Relaxed structures: TaNb3O8

Biaxial strain was applied to TaNb3O8 in the (010) plane. Positive strain is tensile. Indices refer to the conventional cell of the ordered crystal (Pmmm). On the tetragonal axes of the simpler crystal in which Nb and Ta aren't told apart, (010) is of the type {110}. The atoms and the rest of the lattice relaxed, so that the only stress is the imposed one.

TaNb3O8 (Pmmm), -1% biaxial strain in the (010) plane, relaxed in PBE (VASP):
{"group": "Pmmm", "cell": {"a": 2.886, "b": 6.956, "c": 7.05}, "sites": [["Nb", "1a", 0, 0, 0], ["Nb", "1f", 0.5, 0.5, 0], ["Nb", "1g", 0, 0.5, 0.5], ["O", "2o", 0.5, 0.2116, 0], ["O", "2p", 0.5, 0.2862, 0.5], ["O", "2q", 0, 0, 0.2906], ["O", "2r", 0, 0.5, 0.2133], ["Ta", "1d", 0.5, 0, 0.5]]}

TaNb3O8 (Pmmm), +1% biaxial strain in the (010) plane, relaxed in PBE (VASP):
{"group": "Pmmm", "cell": {"a": 2.945, "b": 6.99, "c": 7.096}, "sites": [["Nb", "1a", 0, 0, 0], ["Nb", "1d", 0.5, 0, 0.5], ["Nb", "1g", 0, 0.5, 0.5], ["O", "2m", 0, 0.2937, 0], ["O", "2n", 0, 0.211, 0.5], ["O", "2s", 0.5, 0, 0.2103], ["O", "2t", 0.5, 0.5, 0.2862], ["Ta", "1f", 0.5, 0.5, 0]]}

TaNb3O8 (Pmmm), +2% biaxial strain in the (010) plane, relaxed in PBE (VASP):
{"group": "Pmmm", "cell": {"a": 2.974, "b": 6.958, "c": 7.166}, "sites": [["Nb", "1a", 0, 0, 0], ["Nb", "1d", 0.5, 0, 0.5], ["Nb", "1g", 0, 0.5, 0.5], ["O", "2m", 0, 0.2959, 0], ["O", "2n", 0, 0.2097, 0.5], ["O", "2s", 0.5, 0, 0.2093], ["O", "2t", 0.5, 0.5, 0.286], ["Ta", "1f", 0.5, 0.5, 0]]}

TaNb3O8 (Pmmm), +2% biaxial strain in the (010) plane, other dimensions held, relaxed in PBE (VASP):
{"group": "Pmmm", "cell": {"a": 2.974, "b": 7.021, "c": 7.166}, "sites": [["Nb", "1a", 0, 0, 0], ["Nb", "1d", 0.5, 0, 0.5], ["Nb", "1g", 0, 0.5, 0.5], ["O", "2m", 0, 0.2958, 0], ["O", "2n", 0, 0.21, 0.5], ["O", "2s", 0.5, 0, 0.2092], ["O", "2t", 0.5, 0.5, 0.2863], ["Ta", "1f", 0.5, 0.5, 0]]}
